Relaxed structures: MnMoN2

Hydrostatic pressure was applied to MnMoN2. The atoms and the lattice relaxed at each pressure.

MnMoN2 (P-6m2), spin-polarized, relaxed in r2SCAN:
{"group": "P-6m2", "cell": {"a": 2.92, "c": 11.089}, "sites": [["Mn", "2g", 0, 0, 0.2498], ["Mo", "1a", 0, 0, 0], ["Mo", "1b", 0, 0, 0.5], ["N", "2h", "1/3", "2/3", 0.1169], ["N", "2i", "2/3", "1/3", 0.3833]]}

MnMoN2 (P-6m2), at 3 GPa, spin-polarized, relaxed in PBEsol:
{"group": "P-6m2", "cell": {"a": 2.808, "c": 10.476}, "sites": [["Mn", "2g", 0, 0, 0.2514], ["Mo", "1a", 0, 0, 0], ["Mo", "1b", 0, 0, 0.5], ["N", "2h", "1/3", "2/3", 0.1297], ["N", "2i", "2/3", "1/3", 0.3683]]}

MnMoN2 (P-6m2), at 6 GPa, spin-polarized, relaxed in PBEsol:
{"group": "P-6m2", "cell": {"a": 2.799, "c": 10.449}, "sites": [["Mn", "2g", 0, 0, 0.2487], ["Mo", "1a", 0, 0, 0], ["Mo", "1b", 0, 0, 0.5], ["N", "2h", "1/3", "2/3", 0.1319], ["N", "2i", "2/3", "1/3", 0.37]]}

MnMoN2 (P-6m2), at 9 GPa, spin-polarized, relaxed in PBEsol:
{"group": "P-6m2", "cell": {"a": 2.791, "c": 10.423}, "sites": [["Mn", "2g", 0, 0, 0.2488], ["Mo", "1a", 0, 0, 0], ["Mo", "1b", 0, 0, 0.5], ["N", "2h", "1/3", "2/3", 0.1321], ["N", "2i", "2/3", "1/3", 0.3697]]}

MnMoN2 (P-6m2), at 12 GPa, spin-polarized, relaxed in PBEsol:
{"group": "P-6m2", "cell": {"a": 2.783, "c": 10.399}, "sites": [["Mn", "2g", 0, 0, 0.2512], ["Mo", "1a", 0, 0, 0], ["Mo", "1b", 0, 0, 0.5], ["N", "2h", "1/3", "2/3", 0.1305], ["N", "2i", "2/3", "1/3", 0.3677]]}

MnMoN2 (P-6m2), at 12 GPa, spin-polarized, relaxed in r2SCAN:
{"group": "P-6m2", "cell": {"a": 2.818, "c": 10.612}, "sites": [["Mn", "2g", 0, 0, 0.2503], ["Mo", "1a", 0, 0, 0], ["Mo", "1b", 0, 0, 0.5], ["N", "2h", "1/3", "2/3", 0.127], ["N", "2i", "2/3", "1/3", 0.3727]]}
